Orthorhombic CuSiP2 from first principles

This crystal was built from NiSiP2 (P-4m2) by rearranging the Si and Ni atoms into a pattern of space group C2, then replacing Ni by Cu.

How was it computed?
Structure relaxed by r2SCAN in the program VASP. Relaxed separately: the machine-learned potential MACE-MPA-0.

Computing times, on virtual CPUs of a shared Intel Xeon server
Method | k-points | One run
r2SCAN (VASP) | 7×7×7 | 10 min on 16 CPUs
MACE-MPA-0 | n/a | under 1 s on 1 CPU
One run is the wall time to compute the 16-atom cell from scratch, at fixed geometry with those k-points, plus any analysis of its bands, orbitals and charges, which differs between methods.

The formation energy's elemental references include orthorhombic P. The density of states is a broadened average over interpolated bands, and can be 20% or more from the value at the Fermi level itself.

Where are the atoms?
The crystal is orthorhombic (Ima2). Its primitive cell in POSCAR format:
CuSiP2
1.0
-0.1095 -7.3263 -0.0546
7.3263 0.1095 0.0546
-3.672 -3.672 5.2032
Si Cu P
4 4 8
Direct
0.993 0.993 0.5
0.989 0.5111 0.511
0.5111 0.989 0.489
0.993 0.993 0
0.5011 0.5011 0.5
0.996 0.5042 0.0041
0.5042 0.996 0.9959
0.5011 0.5011 0
0.1318 0.1264 0.2473
0.1277 0.6235 0.247
0.6235 0.1277 0.2512
0.6273 0.6239 0.2483
0.6235 0.1277 0.753
0.6239 0.6273 0.7517
0.1264 0.1318 0.7527
0.1277 0.6235 0.7488

What is known of its stability?
At 0 K, MACE-MPA-0 finds no imaginary vibration at the zone centre.

What does the calculation predict?
Method | Formation energy (eV/atom) | Volume per atom (Å³) | Bulk modulus (GPa) | Density of states within 0.4 eV of E_F (states/eV per atom)
r2SCAN | −0.173 | 17.63 | n/a | 0.29
MACE-MPA-0 | −0.129 | 17.97 | 90 | n/a

It has no band gap in r2SCAN, and the states at the Fermi level are mainly P p and Cu d.